Computed properties of Al3InSb3N (R3m)

This crystal was modelled from InSb (F-43m) by replacing 25% of the Sb by P in an ordered pattern, then replacing P by N, then replacing 75% of the In by Al in an ordered pattern.

Method
Structure relaxed by PBE in the program Quantum ESPRESSO. Relaxed separately: the machine-learned potential MACE-MPA-0 and LDA (VASP).

Computing times, on virtual CPUs of a shared server
Method | k-points | One run
PBE (Quantum ESPRESSO) | 6×6×6 | 84 s on 4 CPUs
LDA (VASP) | 6×6×6 | not given
MS2 (VASP) | 6×6×6 | not given
MACE-MPA-0 | n/a | under 1 s on 1 CPU
One run is the wall time to compute the 8-atom cell from scratch, at fixed geometry with those k-points, plus any analysis of its bands, orbitals and charges, which differs between methods.

The density of states is a broadened average over interpolated bands, and can be 20% or more from the value at the Fermi level itself.

Properties
Property | PBE | MACE-MPA-0 | LDA
Formation energy (eV/atom) | −0.084 | −0.174 | −0.150
Volume per atom (Å³) | 25.09 | 24.76 | 23.76
Bulk modulus (GPa) | n/a | 63 | n/a
Density of states within 0.4 eV of E_F (states/eV per atom) | 0.32 | n/a | 0.30

It has no band gap in PBE.

Stability
At 0 K, MACE-MPA-0 finds no imaginary vibration in a supercell of 64 atoms. Its PBE energy of mixing from In4Sb3N and Al4Sb3N in the P-43m structure is −8 meV/atom.

Structure
Trigonal, R3m (No. 160, hexagonal axes), with a = 8.253 Å, c = 10.207 Å
Al 9b (0.1313, 0.2625, 0.3219)
In 3a (0, 0, 0.0251)
N 3a (0, 0, 0.2634)
Sb 9b (0.0278, 0.5139, 0.2486)